Relaxed structures: BaIn4Ga3

In BaIn4Ga3, one Ba atom in 4 was replaced by Rb or Sr. All runs used one cell of 32 atoms, in which the atoms and the lattice relaxed.

BaIn4Ga3 (P4/mmm), relaxed in r2SCAN:
{"group": "P4/mmm", "cell": {"a": 4.976, "c": 8.296}, "sites": [["Ba", "1a", 0, 0, 0], ["Ga", "1b", 0, 0, 0.5], ["Ga", "2h", 0.5, 0.5, 0.1523], ["In", "4i", 0, 0.5, 0.3198]]}

BaIn4Ga3 (P4/mmm), relaxed in PBEsol:
{"group": "P4/mmm", "cell": {"a": 4.939, "c": 8.207}, "sites": [["Ba", "1a", 0, 0, 0], ["Ga", "1b", 0, 0, 0.5], ["Ga", "2h", 0.5, 0.5, 0.1525], ["In", "4i", 0, 0.5, 0.3186]]}

BaIn4Ga3 (P4/mmm), relaxed in r2SCAN+SOC:
{"group": "P4/mmm", "cell": {"a": 4.975, "c": 8.288}, "sites": [["Ba", "1a", 0, 0, 0], ["Ga", "1b", 0, 0, 0.5], ["Ga", "2h", 0.5, 0.5, 0.1524], ["In", "4i", 0, 0.5, 0.3198]]}

BaIn4Ga3 (P4/mmm), relaxed in HSE06:
{"group": "P4/mmm", "cell": {"a": 4.994, "c": 8.326}, "sites": [["Ba", "1a", 0, 0, 0], ["Ga", "1b", 0, 0, 0.5], ["Ga", "2h", 0.5, 0.5, 0.1526], ["In", "4i", 0, 0.5, 0.3198]]}

BaIn4Ga3 (P4/mmm), relaxed in HSE12:
{"group": "P4/mmm", "cell": {"a": 4.978, "c": 8.316}, "sites": [["Ba", "1a", 0, 0, 0], ["Ga", "1b", 0, 0, 0.5], ["Ga", "2h", 0.5, 0.5, 0.1524], ["In", "4i", 0, 0.5, 0.32]]}

Rb substituting for Ba in BaIn4Ga3 (P4/mmm), 1 in 4, relaxed in r2SCAN:
{"group": "I4/mmm", "cell": {"a": 9.911, "c": 16.739}, "sites": [["Ba", "2b", 0, 0, 0.5], ["Ba", "4c", 0, 0.5, 0], ["Ga", "4d", 0, 0.5, 0.25], ["Ga", "4e", 0, 0, 0.2505], ["Ga", "16m", 0.2498, 0.2498, 0.4243], ["In", "16n", 0, 0.2484, 0.1591], ["In", "16n", 0, 0.2497, 0.3399], ["Rb", "2a", 0, 0, 0]]}

Rb substituting for Ba in BaIn4Ga3 (P4/mmm), 1 in 4, relaxed in PBEsol:
{"group": "I4/mmm", "cell": {"a": 9.839, "c": 16.569}, "sites": [["Ba", "2b", 0, 0, 0.5], ["Ba", "4c", 0, 0.5, 0], ["Ga", "4d", 0, 0.5, 0.25], ["Ga", "4e", 0, 0, 0.2504], ["Ga", "16m", 0.2497, 0.2497, 0.4243], ["In", "16n", 0, 0.2489, 0.1588], ["In", "16n", 0, 0.2496, 0.3405], ["Rb", "2a", 0, 0, 0]]}

Rb substituting for Ba in BaIn4Ga3 (P4/mmm), 1 in 4, relaxed in r2SCAN+SOC:
{"group": "I4/mmm", "cell": {"a": 9.905, "c": 16.735}, "sites": [["Ba", "2b", 0, 0, 0.5], ["Ba", "4c", 0, 0.5, 0], ["Ga", "4d", 0, 0.5, 0.25], ["Ga", "4e", 0, 0, 0.2505], ["Ga", "16m", 0.2498, 0.2498, 0.4243], ["In", "16n", 0, 0.2484, 0.1591], ["In", "16n", 0, 0.2496, 0.3399], ["Rb", "2a", 0, 0, 0]]}

Rb substituting for Ba in BaIn4Ga3 (P4/mmm), 1 in 4, relaxed in HSE06:
{"group": "I4/mmm", "cell": {"a": 9.949, "c": 16.81}, "sites": [["Ba", "2b", 0, 0, 0.5], ["Ba", "4c", 0, 0.5, 0], ["Ga", "4d", 0, 0.5, 0.25], ["Ga", "4e", 0, 0, 0.2505], ["Ga", "16m", 0.2498, 0.2498, 0.4242], ["In", "16n", 0, 0.2487, 0.1593], ["In", "16n", 0, 0.2495, 0.3399], ["Rb", "2a", 0, 0, 0]]}

Rb substituting for Ba in BaIn4Ga3 (P4/mmm), 1 in 4, relaxed in HSE12:
{"group": "I4/mmm", "cell": {"a": 9.918, "c": 16.79}, "sites": [["Ba", "2b", 0, 0, 0.5], ["Ba", "4c", 0, 0.5, 0], ["Ga", "4d", 0, 0.5, 0.25], ["Ga", "4e", 0, 0, 0.2505], ["Ga", "16m", 0.2498, 0.2498, 0.4242], ["In", "16n", 0, 0.2486, 0.1593], ["In", "16n", 0, 0.2494, 0.3398], ["Rb", "2a", 0, 0, 0]]}

Sr substituting for Ba in BaIn4Ga3 (P4/mmm), 1 in 4, relaxed in r2SCAN:
{"group": "I4/mmm", "cell": {"a": 9.938, "c": 16.537}, "sites": [["Ba", "2b", 0, 0, 0.5], ["Ba", "4c", 0, 0.5, 0], ["Ga", "4d", 0, 0.5, 0.25], ["Ga", "4e", 0, 0, 0.2528], ["Ga", "16m", 0.2492, 0.2492, 0.076], ["In", "16n", 0, 0.2472, 0.1593], ["In", "16n", 0, 0.2517, 0.3403], ["Sr", "2a", 0, 0, 0]]}

Sr substituting for Ba in BaIn4Ga3 (P4/mmm), 1 in 4, relaxed in PBEsol:
{"group": "I4/mmm", "cell": {"a": 9.869, "c": 16.364}, "sites": [["Ba", "2b", 0, 0, 0.5], ["Ba", "4c", 0, 0.5, 0], ["Ga", "4d", 0, 0.5, 0.25], ["Ga", "4e", 0, 0, 0.2527], ["Ga", "16m", 0.2495, 0.2495, 0.0762], ["In", "16n", 0, 0.2474, 0.1587], ["In", "16n", 0, 0.2516, 0.3408], ["Sr", "2a", 0, 0, 0]]}

Sr substituting for Ba in BaIn4Ga3 (P4/mmm), 1 in 4, relaxed in r2SCAN+SOC:
{"group": "I4/mmm", "cell": {"a": 9.937, "c": 16.52}, "sites": [["Ba", "2b", 0, 0, 0.5], ["Ba", "4c", 0, 0.5, 0], ["Ga", "4d", 0, 0.5, 0.25], ["Ga", "4e", 0, 0, 0.2528], ["Ga", "16m", 0.2492, 0.2492, 0.0761], ["In", "16n", 0, 0.2472, 0.1593], ["In", "16n", 0, 0.2517, 0.3402], ["Sr", "2a", 0, 0, 0]]}

Sr substituting for Ba in BaIn4Ga3 (P4/mmm), 1 in 4, relaxed in HSE06:
{"group": "I4/mmm", "cell": {"a": 9.978, "c": 16.6}, "sites": [["Ba", "2b", 0, 0, 0.5], ["Ba", "4c", 0, 0.5, 0], ["Ga", "4d", 0, 0.5, 0.25], ["Ga", "4e", 0, 0, 0.2526], ["Ga", "16m", 0.2492, 0.2492, 0.0762], ["In", "16n", 0, 0.2475, 0.1594], ["In", "16n", 0, 0.2516, 0.3403], ["Sr", "2a", 0, 0, 0]]}

Sr substituting for Ba in BaIn4Ga3 (P4/mmm), 1 in 4, relaxed in HSE12:
{"group": "I4/mmm", "cell": {"a": 9.948, "c": 16.58}, "sites": [["Ba", "2b", 0, 0, 0.5], ["Ba", "4c", 0, 0.5, 0], ["Ga", "4d", 0, 0.5, 0.25], ["Ga", "4e", 0, 0, 0.2526], ["Ga", "16m", 0.2493, 0.2493, 0.0761], ["In", "16n", 0, 0.2475, 0.1595], ["In", "16n", 0, 0.2515, 0.3401], ["Sr", "2a", 0, 0, 0]]}
